Trigonal Cd2Zn2Se2TeS from first principles

This crystal was modelled from CdZnSeTe (P3m1; itself made from CdSe by substitution) by making a 1 + 1 superlattice of Te and S (0001) planes (on the ordered crystal's own axes), then rearranging the S and Te atoms into a pattern of space group P31m.

PBEsol: plane-wave DFT (GPAW), gave the structure
PET-MAD-S 1.6+D3(BJ): machine-learned potential, relaxed for itself

Computing times, on virtual CPUs of a shared server
Method | k-points | One run
PBEsol (GPAW) | 4×4×2 | 10 min on 8 CPUs
PET-MAD-S 1.6+D3(BJ) | n/a | under 1 s on 1 CPU
One run is the wall time to compute the 24-atom cell from scratch, at fixed geometry with those k-points, plus any analysis of its bands, orbitals and charges, which differs between methods.

Spin-orbit coupling is left out of the properties listed below, though the crystal holds Te. The formation energy's elemental references include the S8 molecule.

The crystal is trigonal, P31m (No. 157), with a = 7.180 Å, c = 13.728 Å. Its sites are Zn 3c (0, 0.3592, 0.2464), 3c (0, 0.3067, 0.7541); Se 3c (0, 0.3319, 0.4244), 3c (0, 0.3363, 0.9318); Cd 2b (1/3, 2/3, 0.4954), 1a (0, 0, 0.5044), 2b (1/3, 2/3, 0.0095), 1a (0, 0, 0.9985); S 2b (1/3, 2/3, 0.1955), 1a (0, 0, 0.6940); Te 1a (0, 0, 0.1966), 2b (1/3, 2/3, 0.6954).

At 0 K, PET-MAD-S 1.6+D3(BJ) finds no imaginary vibration at the zone centre. In PBEsol another ordering, of space group P3, lies 6 meV/atom lower.

Band gap (eV): PBEsol gives 0.79
Formation energy (eV/atom): PBEsol gives −0.550, PET-MAD-S 1.6+D3(BJ) gives −0.732
Volume per atom (Å³): PBEsol gives 25.54, PET-MAD-S 1.6+D3(BJ) gives 25.76
Bulk modulus (GPa): PET-MAD-S 1.6+D3(BJ) gives 54

In PBEsol the gap is direct in this ordered cell; the valence edge is mainly Se p and Te p.